Crystal record: Be4La2YScO10 (P1)

This crystal was derived from Be2LaYO5 (Cc; itself made from Be2La2O5 by substitution) by replacing 50% of the Y by Sc in an ordered pattern.

How was it computed?
Quantum ESPRESSO relaxed the cell in PBEsol, with GBRV 1.5 ultrasoft PBEsol pseudopotentials, cutoffs of 40 Ry for the orbitals and 320 Ry for the density, and Gaussian smearing of 0.02 eV. That geometry also served for the hybrid HSEsol (VASP).

Computing times, on virtual CPUs of a shared server
Method | k-points | One run
PBEsol (Quantum ESPRESSO) | 5×5×3 | 3.4 min on 8 CPUs
revTPSS (VASP) | 5×5×3 | not given
HSEsol (VASP) | 3×3×2 | not given
One run is the wall time to compute the 18-atom cell from scratch, at fixed geometry with those k-points, plus any analysis of its bands, orbitals and charges, which differs between methods.

Where are the atoms?
The crystal is triclinic (P1). Its primitive cell in POSCAR format:
Be4La2YScO10
1.0
3.6926 -3.5341 0.0728
3.7495 3.5926 0.0716
0.0052 -0.0016 7.2583
Be O Sc Y La
4 10 1 1 2
Direct
0.2533 0.6889 0.5323
0.3062 0.76 0.9792
0.6854 0.2524 0.0412
0.7648 0.3128 0.4721
0.2591 0.7757 0.7551
0.8044 0.2534 0.2507
0.5103 0.5013 0.5134
0.4995 0.5084 0.0245
0.0453 0.6901 0.0855
0.2489 0.9515 0.4076
0.9576 0.2387 0.9108
0.7237 0.0553 0.5904
0.0065 0.4985 0.5235
0.4758 0.0203 0.0231
0.172 0.2937 0.1327
0.2748 0.183 0.6553
0.7183 0.8038 0.3038
0.7942 0.7121 0.7989

What is known of its stability?
At 0 K, the machine-learned potential SevenNet-l3i5 finds no imaginary vibration in a supercell of 72 atoms. Its PBEsol energy of mixing from Be2LaYO5 and Be2LaScO5 in the Cc structure is +10 meV/atom.

What does the calculation predict?
Method | Band gap (eV) | Formation energy (eV/atom) | Volume per atom (Å³)
PBEsol | 4.26 | −3.162 | 10.69
HSEsol | 5.98 | n/a | n/a

In PBEsol the gap is nearly direct; the valence edge is mainly O p.